Computed properties of Ca2MgMoO6 (C2/m)

This crystal was derived from Sr2MgMoO6 (P-1) by replacing Sr by Ca.

We optimised the atoms and lattice with plane-wave PBEsol in GPAW, keeping the symmetry. We then ran the hybrid HSE06 (VASP) on the result. For comparison we relaxed it with the machine-learned potential PET-OMat-S.

Computing times, on virtual CPUs of a shared AMD EPYC server
Method | k-points | One run
PBEsol (GPAW) | 6×6×6 | 4.9 min on 6 CPUs
r2SCAN (VASP) | 6×6×6 | not given
PBE0 (VASP) | 3×3×4 | not given
HSE06 (VASP) | 3×3×4 | not given
PET-OMat-S | n/a | under 1 s on 1 CPU
One run is the wall time to compute the 10-atom cell from scratch, at fixed geometry with those k-points, plus any analysis of its bands, orbitals and charges, which differs between methods.

A machine-learned potential finds that this structure, once disturbed, distorts and gains at least 18 meV per atom. Optical values are for the mean permittivity over polarisations, from direct transitions, broadened by 0.1 eV or more, and lack excitons, local fields and phonons. They have a k-mesh of their own (8×8×8), which can leave them a few per cent off. For HSE06 they come from the transitions of PBEsol, all moved by the difference between the direct gaps, which can jump by a few tenths of an eV where that gap changes its k-point or its bands. The onset of absorption is not the band gap. In tests on known crystals, it was typically 23% too low in PBEsol and 8% too low in r2SCAN, but 9% too high with the hybrid HSE06. In tests on transparent crystals, the index at 589 nm was typically 11% too high in PBEsol and 6% too high in r2SCAN, and 3 or 4% off with the hybrid HSE06.

{"space_group": "C2/m (No. 12)", "abc_angstrom": [9.4, 5.466, 5.468], "angles": [90, 125.12, 90], "sites": [["O", "4i", 0.2621, 0, 0.1649], ["O", "8j", 0.0535, 0.256, 0.3136], ["Mg", "2a", 0, 0, 0], ["Ca", "4i", 0.2497, 0, 0.7318], ["Mo", "2d", 0, 0.5, 0.5]]}

Ca has 5 O at 2.30 to 2.41 Å; Mg has 6 O at 2.04 to 2.08 Å; Mo has 6 O at 1.91 Å.

Property | PBEsol | HSE06 | PET-OMat-S
Band gap (eV) | 2.35 | 3.74 | n/a
Formation energy (eV/atom) | −2.698 | n/a | n/a
Volume per atom (Å³) | 11.49 | n/a | 11.93
Onset of strong absorption (10 per μm), in eV | 2.85 | 4.20 | n/a
Reflectance at 589 nm (%) | 19.6 | 14.4 | n/a
Refractive index at 589 nm | 2.59 | 2.22 | n/a

In PBEsol the gap is direct; the valence edge is mainly O p; the conduction edge is mainly Mo d.

At 0 K, PET-OMat-S finds it unstable, with imaginary vibration in a supercell of 80 atoms (down to 112i cm⁻¹).